Relaxed structures: Y2NiGa

In Y2NiGa, a fraction x of the Ga atoms was replaced by Al. Every composition used one cell of 16 atoms with 4 of these sites, and the atoms and the lattice relaxed.

Y2NiGa (P4/mmm), relaxed in r2SCAN (VASP):
{"group": "P4/mmm", "cell": {"a": 3.451, "c": 7.048}, "sites": [["Ga", "1d", 0.5, 0.5, 0.5], ["Ni", "1c", 0.5, 0.5, 0], ["Y", "2g", 0, 0, 0.2327]]}

Y2NiGa (P4/mmm), relaxed in PBEsol (VASP):
{"group": "P4/mmm", "cell": {"a": 3.407, "c": 6.979}, "sites": [["Ga", "1d", 0.5, 0.5, 0.5], ["Ni", "1c", 0.5, 0.5, 0], ["Y", "2g", 0, 0, 0.2321]]}

Y8Ni4AlGa3 (I4/mmm), relaxed in PBEsol (VASP):
{"group": "I4/mmm", "cell": {"a": 6.823, "c": 13.993}, "sites": [["Al", "2b", 0, 0, 0.5], ["Ga", "2a", 0, 0, 0], ["Ga", "4c", 0, 0.5, 0], ["Ni", "4d", 0, 0.5, 0.25], ["Ni", "4e", 0, 0, 0.2606], ["Y", "16m", 0.2478, 0.2478, 0.1346]]}

Y4Ni2AlGa (P4/mmm), relaxed in r2SCAN (VASP):
{"group": "P4/mmm", "cell": {"a": 4.878, "c": 7.124}, "sites": [["Al", "1b", 0, 0, 0.5], ["Ga", "1d", 0.5, 0.5, 0.5], ["Ni", "1a", 0, 0, 0], ["Ni", "1c", 0.5, 0.5, 0], ["Y", "4i", 0, 0.5, 0.2294]]}

Y4Ni2AlGa (P4/mmm), relaxed in PBEsol (VASP):
{"group": "P4/mmm", "cell": {"a": 4.824, "c": 7.035}, "sites": [["Al", "1b", 0, 0, 0.5], ["Ga", "1d", 0.5, 0.5, 0.5], ["Ni", "1a", 0, 0, 0], ["Ni", "1c", 0.5, 0.5, 0], ["Y", "4i", 0, 0.5, 0.2292]]}

Y8Ni4Al3Ga (I4/mmm), relaxed in PBEsol (VASP):
{"group": "I4/mmm", "cell": {"a": 6.826, "c": 14.119}, "sites": [["Al", "2b", 0, 0, 0.5], ["Al", "4c", 0, 0.5, 0], ["Ga", "2a", 0, 0, 0], ["Ni", "4d", 0, 0.5, 0.25], ["Ni", "4e", 0, 0, 0.2594], ["Y", "16m", 0.248, 0.248, 0.1361]]}

Y2NiAl (P4/mmm), relaxed in r2SCAN (VASP):
{"group": "P4/mmm", "cell": {"a": 3.443, "c": 7.216}, "sites": [["Al", "1d", 0.5, 0.5, 0.5], ["Ni", "1c", 0.5, 0.5, 0], ["Y", "2g", 0, 0, 0.2261]]}

Y2NiAl (P4/mmm), relaxed in PBEsol (VASP):
{"group": "P4/mmm", "cell": {"a": 3.41, "c": 7.111}, "sites": [["Al", "1d", 0.5, 0.5, 0.5], ["Ni", "1c", 0.5, 0.5, 0], ["Y", "2g", 0, 0, 0.2262]]}
